Orthorhombic VNiPd from first principles

VNiPd was built from NbPd2 (Immm) by making a 2 + 2 superlattice of Pd and Ni (100) planes, then replacing Nb by V.

r2SCAN: meta-GGA DFT (VASP), gave the structure
PET-OMat-S: machine-learned potential, relaxed for itself

Computing times, on virtual CPUs of a shared Intel Xeon server
Method | k-points | One run
r2SCAN (VASP) | 8×6×4 | not given
r2SCAN (GPAW) | 8×6×4 | 14 min on 8 CPUs
PET-OMat-S | n/a | under 1 s on 1 CPU
One run is the wall time to compute the 12-atom cell from scratch, at fixed geometry with those k-points, plus any analysis of its bands, orbitals and charges, which differs between methods.

The properties listed below are for a state with no moment on Ni. The density of states is a broadened average over interpolated bands, and can be 20% or more from the value at the Fermi level itself.

The crystal is orthorhombic (Pmmn). Its primitive cell in extended XYZ format, in Å:
12
Lattice="0 3.6485 0 0 0 5.2625 7.9541 0 0" pbc="T T T"
V 0 0 0.117
V 0 0 2.589
V 3.977 1.824 1.199
V 3.977 1.824 3.989
Ni 2.707 0 0.017
Ni 6.684 1.824 1.298
Ni 5.247 0 0.017
Ni 1.27 1.824 1.298
Pd 2.635 0 2.555
Pd 6.612 1.824 4.023
Pd 5.319 0 2.555
Pd 1.342 1.824 4.023

Formation energy (eV/atom): r2SCAN gives −0.218, PET-OMat-S gives −0.224
Volume per atom (Å³): r2SCAN gives 12.73, PET-OMat-S gives 13.00
Bulk modulus (GPa): PET-OMat-S gives 191
Density of states within 0.4 eV of E_F (states/eV per atom): r2SCAN gives 0.83

It has no band gap in r2SCAN, and the states at the Fermi level are mainly V d and Ni d.

At 0 K, PET-OMat-S finds no imaginary vibration in a supercell of 48 atoms.